Crystal record: MgCrO4 (P21/c)

MgCrO4 was built from ZnMoO4 (P21/c) by replacing Zn by Mg, then replacing Mo by Cr.

The geometry is from HSE06 (our DFT code, 420 eV cutoff) under symmetry constraints. Single-point runs followed with BLYP+U (VASP; U = 3.5 eV on Cr d, U = 3.5 eV on Mo d). Values from r2SCAN (our DFT code) follow a separate relaxation.

Computing times, on virtual CPUs of a shared AMD EPYC server
Method | k-points | One run
HSE06 (our DFT code) | 4×2×2 | 2.6 min on 2 CPUs
r2SCAN (our DFT code) | 4×2×2 | 92 s on 1 CPU
BLYP+U (VASP) | 4×2×2 | not given
r2SCAN+rVV10 (our DFT code) | 4×2×2 | 52 s on 6 CPUs
r2SCANh+SOC (our DFT code) | 3×2×2 | 3.3 min on 16 CPUs
One run is the wall time to compute the 24-atom cell from scratch, at fixed geometry with those k-points, plus any analysis of its bands, orbitals and charges, which differs between methods. Semilocal runs correct the energies, forces and stresses of r2SCANh+SOC (our DFT code) for a coarse k-mesh, and a single run's time leaves them out.

The properties listed below are for a state with no moment on Cr.

data_MgCrO4
_symmetry_space_group_name_H-M 'P21/c'
_symmetry_Int_Tables_number 14
_cell_length_a 5.822
_cell_length_b 9.916
_cell_length_c 11.466
_cell_angle_alpha 90
_cell_angle_beta 120.41
_cell_angle_gamma 90
loop_
_atom_site_label
_atom_site_fract_x
_atom_site_fract_y
_atom_site_fract_z
O1 0.4629 0.2589 0.2265
O2 0.0112 0.2031 0.0024
O3 0.2074 0.0322 0.2073
O4 0.0074 0.2653 0.2255
Mg1 0.1835 0.8367 0.1903
Cr1 0.1723 0.19 0.1655

Mg has 4 O at 1.94 to 1.95 Å; Cr has 4 O at 1.62 Å.

Band gap (eV): HSE06 gives 4.39, r2SCAN gives 3.12, BLYP+U gives 3.07
Formation energy (eV/atom): HSE06 gives −1.909, r2SCAN gives −2.174
Volume per atom (Å³): HSE06 gives 23.79, r2SCAN gives 24.00
Harmonic-mean electron mass (m_e): r2SCAN gives 4.267
Highest TO phonon at Γ (cm⁻¹): HSE06 gives 1088, r2SCAN gives 1061

In HSE06 the gap is direct. The machine-learned potential PET-MAD-S 1.6 has no result, as it relaxes the crystal to another structure.

At 0 K, HSE06 finds no imaginary vibration at the zone centre, though r2SCAN finds a vibration that is very soft or unstable.